Crystal record: TiCo6Si6 (P6/mmm)

This crystal was built from TiCo6Ge6 (P6/mmm) by replacing Ge by Si.

The geometry is from PBEsol (VASP, 500 eV cutoff) under symmetry constraints. Values from the machine-learned potential SevenNet-l3i5 follow a separate relaxation.

Computing times, on virtual CPUs of a shared server
Method | k-points | One run
PBEsol (VASP) | 8×8×5 | 3.2 min on 8 CPUs
SevenNet-l3i5 | n/a | 1.1 s on 1 CPU
One run is the wall time to compute the 13-atom cell from scratch, at fixed geometry with those k-points, plus any analysis of its bands, orbitals and charges, which differs between methods.

The density of states is a broadened average over interpolated bands, and can be 20% or more from the value at the Fermi level itself. The spins were started parallel, and another order may lie lower.

The crystal is hexagonal (P6/mmm). Its primitive cell in POSCAR format:
TiCo6Si6
1.0
0 -4.161 2.4024
0 4.161 2.4024
-7.4075 0 0
Ti Co Si
1 6 6
Direct
0 0 0
0.5 0.5 0.7507
0.5 0 0.7507
0 0.5 0.7507
0.5 0.5 0.2493
0.5 0 0.2493
0 0.5 0.2493
0.6667 0.3333 0
0.3333 0.6667 0
0.6667 0.3333 0.5
0.3333 0.6667 0.5
0 0 0.6621
0 0 0.3379

Property | PBEsol | SevenNet-l3i5
Formation energy (eV/atom) | −0.669 | −0.594
Spin moment per atom (μB) | 0.04 | n/a
Volume per atom (Å³) | 11.39 | 11.77
Bulk modulus (GPa) | n/a | 212
Density of states within 0.4 eV of E_F (states/eV per atom) | 0.65 | n/a

It has no band gap in PBEsol, and the states at the Fermi level are mainly Co d and Ti d.

At 0 K, SevenNet-l3i5 finds a vibration that is very soft or unstable.